TaAg2Pt2 (Cm)

TaAg2Pt2 was derived from VAu4 (I4/m) by replacing Au by Ag, then replacing V by Ta, then replacing 50% of the Ag by Pt in an ordered pattern.

We optimised the atoms and lattice with plane-wave r2SCAN in our DFT code, keeping the symmetry. For comparison we relaxed it with the hybrid HSE06 (our DFT code), PBEsol (our DFT code) and the machine-learned potential SevenNet-0.

Computing times, on virtual CPUs of a shared AMD EPYC server
Method | k-points | One run
r2SCAN (our DFT code) | 10×10×10 | 3.8 min on 1 CPU
PBEsol (our DFT code) | 10×10×10 | 1.9 min on 1 CPU
r2SCAN-L (VASP) | 10×10×10 | not given
r2SCAN+SOC (our DFT code) | 10×10×10 | 2.7 min on 4 CPUs
HSE06 (our DFT code) | 8×8×8 | 1.7 min on 6 CPUs
SevenNet-0 | n/a | under 1 s on 1 CPU
One run is the wall time to compute the 5-atom cell from scratch, at fixed geometry with those k-points, plus any analysis of its bands, orbitals and charges, which differs between methods.

HSE06 tends to make a metal's bands too wide and its moments too large, so a GGA is often nearer to measurement. The density of states is a broadened average over interpolated bands, and can be 20% or more from the value at the Fermi level itself.

Property | r2SCAN | HSE06 | PBEsol | SevenNet-0
Formation energy (eV/atom) | −0.260 | −0.301 | −0.267 | −0.237
Volume per atom (Å³) | 16.22 | 16.21 | 15.86 | 16.57
Bulk modulus (GPa) | 189 | n/a | 208 | 190
Density of states within 0.4 eV of E_F (states/eV per atom) | 0.36 | 0.30 | 0.36 | n/a
Shear modulus (GPa) | 73 | n/a | 81 | 45
Debye temperature from elasticity (K) | 280 | n/a | 294 | 223

It has no band gap in r2SCAN, and the states at the Fermi level are mainly Ta d and Pt d. It has none in HSE06 either. The force field EAM has no result, as it relaxes the crystal to another structure.

At 0 K, PBEsol finds no imaginary vibration at the zone centre. Its r2SCAN energy of mixing from TaAg4 and TaPt4 in the I4/m structure is −169 meV/atom.

The crystal is monoclinic (Cm). Its primitive cell in extended XYZ format, in Å:
5
Lattice="3.2025 3.2091 -1.9545 -3.2025 -3.2091 -1.9545 -3.2318 3.2383 1.9545" pbc="T T T"
Ta -3.097 3.168 -1.955
Pt -3.92 1.395 0
Pt -1.358 2.559 0
Ag 0.608 1.96 -1.955
Ag -1.929 0.632 -1.955